Computed properties of YSc4AlInN7 (Cm)

This crystal was derived from YSc4In2N7 (Cm; itself made from ScN by substitution) by replacing 50% of the In by Al in an ordered pattern.

We optimised the atoms and lattice with plane-wave PBEsol in VASP, keeping the symmetry. We then ran the hybrid PBE0 (VASP) on the result. For comparison we relaxed it with the machine-learned potential SevenNet-0.

Computing times, on virtual CPUs of a shared server
Method | k-points | One run
PBEsol (VASP) | 8×8×4 | 3 min on 4 CPUs
mBJ (VASP) | 8×8×4 | 23 min on 4 CPUs
PBE0 (VASP) | 4×4×2 | 15 min on 16 CPUs
SevenNet-0 | n/a | under 1 s on 1 CPU
One run is the wall time to compute the 14-atom cell from scratch, at fixed geometry with those k-points, plus any analysis of its bands, orbitals and charges, which differs between methods.

data_YSc4AlInN7
_symmetry_space_group_name_H-M 'Cm'
_symmetry_Int_Tables_number 8
_cell_length_a 13.901
_cell_length_b 3.203
_cell_length_c 7.757
_cell_angle_alpha 90
_cell_angle_beta 111.63
_cell_angle_gamma 90
loop_
_atom_site_label
_atom_site_fract_x
_atom_site_fract_y
_atom_site_fract_z
N1 0.0006 0 0.5009
N2 0.4336 0 0.7915
N3 0.8704 0 0.0788
N4 0.2907 0 0.3675
N5 0.7098 0 0.6294
N6 0.1309 0 0.9282
N7 0.5651 0 0.2017
Sc1 0.4323 0 0.2872
Sc2 0.8588 0 0.5712
Sc3 0.1407 0 0.422
Sc4 0.5673 0 0.7146
Y1 0.286 0 0.8604
Al1 0.0008 0 0.9995
In1 0.7129 0 0.1471

At 0 K, SevenNet-0 finds no imaginary vibration in a supercell of 56 atoms. Its PBEsol energy of mixing from YSc4In2N7 and YSc4Al2N7 in the Cm structure is +9 meV/atom.

Property | Method and value
Band gap (eV) | PBEsol gives 0.59, PBE0 gives 2.42
Formation energy (eV/atom) | PBEsol gives −1.549, SevenNet-0 gives −1.451
Volume per atom (Å³) | PBEsol gives 11.47, SevenNet-0 gives 11.75
Bulk modulus (GPa) | SevenNet-0 gives 192
Harmonic-mean electron mass (m_e) | PBEsol gives 0.361
Harmonic-mean hole mass (m_e) | PBEsol gives 0.45

In PBEsol the gap is indirect; the valence edge is mainly N p; the conduction edge is mainly Sc d and Y d.